Relaxed structures: Sc2Si2O7

In Sc2Si2O7, one Sc atom in 6 was replaced by Sr, Lu or Pb. All runs used one cell of 33 atoms, in which the atoms and the lattice relaxed.

Sc2Si2O7 (C2/m), relaxed in SG4 (VASP):
{"group": "C2/m", "cell": {"a": 6.482, "b": 8.507, "c": 4.698, "beta": 102.61}, "sites": [["O", "2c", 0, 0, 0.5], ["O", "4i", 0.1032, 0.5, 0.279], ["O", "8j", 0.2363, 0.1585, 0.2119], ["Sc", "4g", 0, 0.3096, 0], ["Si", "4i", 0.226, 0, 0.4072]]}

Sr substituting for Sc in Sc2Si2O7 (C2/m), 1 in 6, spin-polarized, relaxed in r2SCAN (VASP):
{"group": "C2", "cell": {"a": 12.51, "b": 8.707, "c": 7.265, "beta": 94.0}, "sites": [["O", "2a", 0, 0.1828, 0], ["O", "4c", 0.0079, 0.8208, 0.2783], ["O", "4c", 0.0214, 0.5183, 0.2187], ["O", "4c", 0.0601, 0.1496, 0.6768], ["O", "4c", 0.1228, 0.6871, 0.9872], ["O", "4c", 0.1442, 0.6199, 0.6376], ["O", "4c", 0.1584, 0.0139, 0.3935], ["O", "4c", 0.1733, 0.331, 0.9227], ["O", "4c", 0.1749, 0.0216, 0.9638], ["O", "4c", 0.1879, 0.3165, 0.3571], ["O", "4c", 0.2292, 0.6677, 0.3341], ["Sc", "2b", 0, 0.9748, 0.5], ["Sc", "4c", 0.1678, 0.8581, 0.1735], ["Sc", "4c", 0.1728, 0.4793, 0.1509], ["Si", "4c", 0.0576, 0.6655, 0.789], ["Si", "4c", 0.1077, 0.171, 0.8896], ["Si", "4c", 0.2391, 0.1593, 0.4424], ["Sr", "2b", 0, 0.383, 0.5]]}

Sr substituting for Sc in Sc2Si2O7 (C2/m), 1 in 6, spin-polarized, relaxed in PBEsol (VASP):
{"group": "C2", "cell": {"a": 12.508, "b": 8.673, "c": 7.253, "beta": 93.73}, "sites": [["O", "2a", 0, 0.1836, 0], ["O", "4c", 0.0089, 0.8228, 0.2778], ["O", "4c", 0.0223, 0.5168, 0.2187], ["O", "4c", 0.0609, 0.1502, 0.6723], ["O", "4c", 0.1222, 0.6865, 0.989], ["O", "4c", 0.1435, 0.6201, 0.6365], ["O", "4c", 0.1586, 0.0126, 0.393], ["O", "4c", 0.1742, 0.3318, 0.9224], ["O", "4c", 0.175, 0.0199, 0.9624], ["O", "4c", 0.1876, 0.3181, 0.3588], ["O", "4c", 0.2283, 0.6671, 0.3312], ["Sc", "2b", 0, 0.9769, 0.5], ["Sc", "4c", 0.1678, 0.8586, 0.1735], ["Sc", "4c", 0.1735, 0.4779, 0.1511], ["Si", "4c", 0.0565, 0.6663, 0.7895], ["Si", "4c", 0.1074, 0.1706, 0.8865], ["Si", "4c", 0.239, 0.1593, 0.4443], ["Sr", "2b", 0, 0.3824, 0.5]]}

Lu substituting for Sc in Sc2Si2O7 (C2/m), 1 in 6, relaxed in r2SCAN (VASP):
{"group": "C2", "cell": {"a": 12.566, "b": 8.562, "c": 7.198, "beta": 93.61}, "sites": [["Lu", "2b", 0, 0.3645, 0.5], ["O", "2a", 0, 0.1719, 0], ["O", "4c", 0.0069, 0.8246, 0.2729], ["O", "4c", 0.0132, 0.5122, 0.2547], ["O", "4c", 0.0587, 0.1636, 0.6663], ["O", "4c", 0.1126, 0.6734, 0.9987], ["O", "4c", 0.1588, 0.6471, 0.6553], ["O", "4c", 0.1593, 0.0095, 0.3962], ["O", "4c", 0.1669, 0.3213, 0.3853], ["O", "4c", 0.1739, 0.3263, 0.9335], ["O", "4c", 0.1739, 0.0128, 0.9443], ["O", "4c", 0.2248, 0.6672, 0.3305], ["Sc", "2b", 0, 0.9772, 0.5], ["Sc", "4c", 0.1673, 0.8582, 0.1695], ["Sc", "4c", 0.1691, 0.4783, 0.1608], ["Si", "4c", 0.0599, 0.6672, 0.7871], ["Si", "4c", 0.105, 0.1681, 0.8827], ["Si", "4c", 0.2318, 0.1634, 0.4511]]}

Lu substituting for Sc in Sc2Si2O7 (C2/m), 1 in 6, relaxed in PBEsol (VASP):
{"group": "C2", "cell": {"a": 12.551, "b": 8.544, "c": 7.181, "beta": 93.2}, "sites": [["Lu", "2b", 0, 0.3644, 0.5], ["O", "2a", 0, 0.172, 0], ["O", "4c", 0.0076, 0.8261, 0.273], ["O", "4c", 0.0138, 0.5106, 0.255], ["O", "4c", 0.0595, 0.1634, 0.6637], ["O", "4c", 0.1119, 0.6734, 0.001], ["O", "4c", 0.1585, 0.0082, 0.3959], ["O", "4c", 0.1586, 0.6471, 0.6547], ["O", "4c", 0.1663, 0.3228, 0.3853], ["O", "4c", 0.1746, 0.3278, 0.9338], ["O", "4c", 0.1746, 0.0114, 0.9445], ["O", "4c", 0.2256, 0.6672, 0.3276], ["Sc", "2b", 0, 0.9769, 0.5], ["Sc", "4c", 0.1673, 0.8584, 0.1694], ["Sc", "4c", 0.1691, 0.4781, 0.1609], ["Si", "4c", 0.059, 0.6673, 0.7882], ["Si", "4c", 0.106, 0.1681, 0.8815], ["Si", "4c", 0.2308, 0.1635, 0.4524]]}

Lu substituting for Sc in Sc2Si2O7 (C2/m), 1 in 6, relaxed in SG4 (VASP):
{"group": "C2", "cell": {"a": 12.538, "b": 8.55, "c": 7.178, "beta": 93.23}, "sites": [["Lu", "2b", 0, 0.3643, 0.5], ["O", "2a", 0, 0.1721, 0], ["O", "4c", 0.0076, 0.8258, 0.2732], ["O", "4c", 0.0138, 0.5109, 0.2548], ["O", "4c", 0.0595, 0.1632, 0.6641], ["O", "4c", 0.112, 0.6735, 0.0008], ["O", "4c", 0.1586, 0.6472, 0.6548], ["O", "4c", 0.1586, 0.0085, 0.3958], ["O", "4c", 0.1665, 0.3225, 0.3851], ["O", "4c", 0.1745, 0.3275, 0.9338], ["O", "4c", 0.1746, 0.0117, 0.9448], ["O", "4c", 0.2256, 0.6672, 0.328], ["Sc", "2b", 0, 0.977, 0.5], ["Sc", "4c", 0.1673, 0.8582, 0.1695], ["Sc", "4c", 0.1692, 0.4782, 0.1608], ["Si", "4c", 0.0589, 0.6674, 0.7881], ["Si", "4c", 0.106, 0.1681, 0.8817], ["Si", "4c", 0.2309, 0.1635, 0.4522]]}

Pb substituting for Sc in Sc2Si2O7 (C2/m), 1 in 6, spin-polarized, relaxed in r2SCAN (VASP):
{"group": "C2", "cell": {"a": 12.593, "b": 8.596, "c": 7.244, "beta": 94.02}, "sites": [["O", "2a", 0, 0.184, 0], ["O", "4c", 0.0065, 0.8225, 0.2754], ["O", "4c", 0.0167, 0.5121, 0.2329], ["O", "4c", 0.059, 0.1583, 0.6689], ["O", "4c", 0.116, 0.6784, 0.9964], ["O", "4c", 0.1531, 0.6329, 0.6509], ["O", "4c", 0.1593, 0.01, 0.3965], ["O", "4c", 0.1721, 0.0175, 0.9509], ["O", "4c", 0.175, 0.3295, 0.9273], ["O", "4c", 0.1777, 0.3187, 0.3707], ["O", "4c", 0.2243, 0.6674, 0.3328], ["Pb", "2b", 0, 0.371, 0.5], ["Sc", "2b", 0, 0.9765, 0.5], ["Sc", "4c", 0.1676, 0.8588, 0.1733], ["Sc", "4c", 0.1737, 0.4794, 0.1558], ["Si", "4c", 0.0597, 0.6665, 0.7889], ["Si", "4c", 0.1044, 0.1723, 0.8849], ["Si", "4c", 0.2359, 0.1599, 0.448]]}

Pb substituting for Sc in Sc2Si2O7 (C2/m), 1 in 6, spin-polarized, relaxed in PBEsol (VASP):
{"group": "C2", "cell": {"a": 12.581, "b": 8.582, "c": 7.229, "beta": 93.64}, "sites": [["O", "2a", 0, 0.184, 0], ["O", "4c", 0.0074, 0.8241, 0.2753], ["O", "4c", 0.0174, 0.511, 0.2327], ["O", "4c", 0.0599, 0.1572, 0.6667], ["O", "4c", 0.1154, 0.6785, 0.9987], ["O", "4c", 0.153, 0.6333, 0.6502], ["O", "4c", 0.1586, 0.0088, 0.3962], ["O", "4c", 0.1729, 0.0161, 0.9515], ["O", "4c", 0.1757, 0.3306, 0.9278], ["O", "4c", 0.177, 0.3203, 0.3712], ["O", "4c", 0.2249, 0.6673, 0.33], ["Pb", "2b", 0, 0.371, 0.5], ["Sc", "2b", 0, 0.9762, 0.5], ["Sc", "4c", 0.1677, 0.859, 0.1734], ["Sc", "4c", 0.1737, 0.4792, 0.1558], ["Si", "4c", 0.0588, 0.667, 0.7899], ["Si", "4c", 0.1054, 0.172, 0.884], ["Si", "4c", 0.235, 0.1601, 0.4494]]}
